Computed properties of Zr2FeRh (Cmmm)

Zr2FeRh was built from Zr2MnRh (P4/mmm) by rearranging the Mn and Rh atoms into a pattern of space group Cmmm, then replacing Mn by Fe.

Method
We optimised the atoms and lattice with plane-wave r2SCAN in VASP, keeping the symmetry. For comparison we relaxed it with PBEsol (GPAW) and the machine-learned potential MACE-MPA-0.

Computing times, on virtual CPUs of a shared AMD EPYC server
Method | k-points | One run
r2SCAN (VASP) | 7×7×12 | not given
PBEsol (GPAW) | 7×7×12 | 5.4 min on 8 CPUs
MACE-MPA-0 | n/a | under 1 s on 1 CPU
PBEsol+DMFT (w2dynamics) | 10×6×6 | not given
One run is the wall time to compute the 8-atom cell from scratch, at fixed geometry with those k-points, plus any analysis of its bands, orbitals and charges, which differs between methods. DMFT's k-points and times are for primitive cells, which can have fewer atoms, and one run covers its bands and all the iterations of its loop.

r2SCAN tends to overstate a metal's moments. The density of states is a broadened average over interpolated bands, and can be 20% or more from the value at the Fermi level itself. The spins were started parallel, and another order may lie lower.

Structure
data_Zr2FeRh
_symmetry_space_group_name_H-M 'Cmmm'
_symmetry_Int_Tables_number 65
_cell_length_a 6.507
_cell_length_b 12.931
_cell_length_c 3.25
_cell_angle_alpha 90
_cell_angle_beta 90
_cell_angle_gamma 90
loop_
_atom_site_label
_atom_site_fract_x
_atom_site_fract_y
_atom_site_fract_z
Fe1 0 0.374 0.5
Rh1 0 0.1238 0.5
Zr1 0.2611 0 0
Zr2 0.25 0.25 0

Stability
At 0 K, MACE-MPA-0 finds no imaginary vibration in a supercell of 32 atoms.

Properties
Formation energy (eV/atom): r2SCAN gives −0.477, PBEsol gives −0.510, MACE-MPA-0 gives −0.487
Spin moment per atom (μB): r2SCAN gives 0.23, PBEsol gives 0.18
Volume per atom (Å³): r2SCAN gives 17.09, PBEsol gives 16.41, MACE-MPA-0 gives 17.02
Bulk modulus (GPa): MACE-MPA-0 gives 140
Density of states at E_F (states/eV per atom): r2SCAN gives 0.60, PBEsol gives 0.70

It has no band gap in r2SCAN, and the states at the Fermi level are mainly Zr d, Fe d and Rh d. Dynamical mean-field theory (PBEsol+DMFT in w2dynamics; U = 6.6 eV and J = 0.82 eV on Fe d; U = 4.5 eV and J = 0.67 eV on Rh d) describes the paramagnet at 600 K. Such results depend on U and J. The paramagnet is a metal whose quasiparticles are damped, so its mass enhancement is rough. It has a mass enhancement of 1.7 and unscreened d moments of up to 0.7 μB.